Relaxed structures: BaNbO3

In BaNbO3, one Nb atom in 7 was replaced by As or La. All runs used one cell of 35 atoms, in which the atoms and the lattice relaxed.

As substituting for Nb in BaNbO3 (Pm-3m), 1 in 7, relaxed in r2SCAN:
{"group": "R3", "cell": {"a": 15.433, "c": 7.169}, "sites": [["As", "3a", 0, 0, 0.7308], ["Ba", "3a", 0, 0, 0.2533], ["Ba", "9b", 0.0466, 0.2316, 0.9511], ["Ba", "9b", 0.1434, 0.7144, 0.2894], ["Nb", "9b", 0.0478, 0.2412, 0.4475], ["Nb", "9b", 0.1413, 0.7165, 0.7935], ["O", "9b", 0.0082, 0.5056, 0.2945], ["O", "9b", 0.0212, 0.1123, 0.6006], ["O", "9b", 0.022, 0.6209, 0.6312], ["O", "9b", 0.0719, 0.8565, 0.2856], ["O", "9b", 0.0727, 0.3595, 0.2901], ["O", "9b", 0.137, 0.1069, 0.9626], ["O", "9b", 0.1859, 0.4477, 0.9541]]}

As substituting for Nb in BaNbO3 (Pm-3m), 1 in 7, relaxed in PBEsol:
{"group": "R3", "cell": {"a": 15.315, "c": 7.1}, "sites": [["As", "3a", 0, 0, 0.6037], ["Ba", "3a", 0, 0, 0.1191], ["Ba", "9b", 0.0467, 0.2323, 0.8085], ["Ba", "9b", 0.1438, 0.7142, 0.1462], ["Nb", "9b", 0.0479, 0.2407, 0.3058], ["Nb", "9b", 0.1415, 0.7161, 0.6493], ["O", "9b", 0.0063, 0.5044, 0.15], ["O", "9b", 0.0222, 0.1152, 0.4619], ["O", "9b", 0.0224, 0.6204, 0.4863], ["O", "9b", 0.0716, 0.8566, 0.1429], ["O", "9b", 0.0725, 0.359, 0.1462], ["O", "9b", 0.1336, 0.1049, 0.8157], ["O", "9b", 0.1869, 0.4488, 0.8106]]}

As substituting for Nb in BaNbO3 (Pm-3m), 1 in 7, relaxed in HSE06:
{"group": "R3", "cell": {"a": 15.374, "c": 7.14}, "sites": [["As", "3a", 0, 0, 0.2702], ["Ba", "3a", 0, 0, 0.7468], ["Ba", "9b", 0.0478, 0.8099, 0.3775], ["Ba", "9b", 0.1481, 0.4346, 0.7153], ["Nb", "9b", 0.05, 0.8081, 0.8728], ["Nb", "9b", 0.1398, 0.4252, 0.2192], ["O", "9b", 0.0263, 0.4061, 0.043], ["O", "9b", 0.0307, 0.8926, 0.0369], ["O", "9b", 0.0678, 0.7128, 0.7026], ["O", "9b", 0.0712, 0.219, 0.7124], ["O", "9b", 0.1122, 0.0213, 0.3996], ["O", "9b", 0.1696, 0.8275, 0.0388], ["O", "9b", 0.1899, 0.7387, 0.3813]]}

La substituting for Nb in BaNbO3 (Pm-3m), 1 in 7, relaxed in r2SCAN:
{"group": "R-3", "cell": {"a": 15.591, "c": 7.229}, "sites": [["Ba", "3a", 0, 0, 0], ["Ba", "18f", 0.0477, 0.2393, 0.6684], ["La", "3b", 0, 0, 0.5], ["Nb", "18f", 0.0497, 0.2429, 0.1591], ["O", "9e", 0, 0.5, 0], ["O", "18f", 0.0243, 0.6214, 0.3405], ["O", "18f", 0.0261, 0.1307, 0.3127], ["O", "18f", 0.0717, 0.853, 0]]}

La substituting for Nb in BaNbO3 (Pm-3m), 1 in 7, relaxed in PBEsol:
{"group": "R-3", "cell": {"a": 15.484, "c": 7.183}, "sites": [["Ba", "3a", 0, 0, 0], ["Ba", "18f", 0.0475, 0.2391, 0.6683], ["La", "3b", 0, 0, 0.5], ["Nb", "18f", 0.0499, 0.2431, 0.1585], ["O", "9e", 0, 0.5, 0], ["O", "18f", 0.0245, 0.6217, 0.3417], ["O", "18f", 0.0259, 0.1303, 0.3127], ["O", "18f", 0.0716, 0.8527, 0.0003]]}

La substituting for Nb in BaNbO3 (Pm-3m), 1 in 7, relaxed in HSE06:
{"group": "R-3", "cell": {"a": 15.528, "c": 7.199}, "sites": [["Ba", "3b", 0, 0, 0.5], ["Ba", "18f", 0.0479, 0.808, 0.1693], ["La", "3a", 0, 0, 0], ["Nb", "18f", 0.0499, 0.807, 0.6594], ["O", "9d", 0, 0.5, 0.5], ["O", "18f", 0.0241, 0.4031, 0.8392], ["O", "18f", 0.0263, 0.8953, 0.8126], ["O", "18f", 0.0714, 0.2187, 0.4999]]}
